Computed properties of CuAuO2 (P-3m1)

This crystal was modelled from AgAuO2 (P-3m1; itself made from ScAgSe2 by substitution) by replacing Ag by Cu.

How was it computed?
We optimised the atoms and lattice with plane-wave PBEsol in VASP, keeping the symmetry. For comparison we relaxed it with the machine-learned potential MACE-MPA-0.

Computing times, on virtual CPUs of a shared server
Method | k-points | One run
PBEsol (VASP) | 13×13×7 | not given
r2SCAN (Quantum ESPRESSO) | 13×13×7 | 15 min on 4 CPUs
MACE-MPA-0 | n/a | under 1 s on 1 CPU
One run is the wall time to compute the 4-atom cell from scratch, at fixed geometry with those k-points, plus any analysis of its bands, orbitals and charges, which differs between methods.

An atom moved by 0.8 Å as the cell relaxed, so its bonds may not be those that it was built with. The cell's proportions changed by 23% as it relaxed. A machine-learned potential finds that this structure, once disturbed, distorts and gains at least 324 meV per atom. The density of states is a broadened average over interpolated bands, and can be 20% or more from the value at the Fermi level itself. The Fermi velocity is from interpolated bands, which at times puts it 10 to 20% too low.

Where are the atoms?
The crystal is trigonal (P-3m1). Its primitive cell in extended XYZ format, in Å:
4
Lattice="2.8992 0 0 -1.4496 2.5108 0 0 0 6.0751" pbc="T T T"
O 0 1.674 1.991
O 1.45 0.837 4.085
Cu 0 0 3.038
Au 0 0 0

What does the calculation predict?
Property | PBEsol | MACE-MPA-0
Formation energy (eV/atom) | −0.065 | −0.169
Volume per atom (Å³) | 11.06 | 11.97
Density of states at E_F (states/eV per atom) | 0.91 | n/a
Mean Fermi velocity (10⁵ m/s) | 2.2 | n/a

It has no band gap in PBEsol, and the states at the Fermi level are mainly O p and Cu d.

What is known of its stability?
At 0 K, MACE-MPA-0 finds it unstable against strain.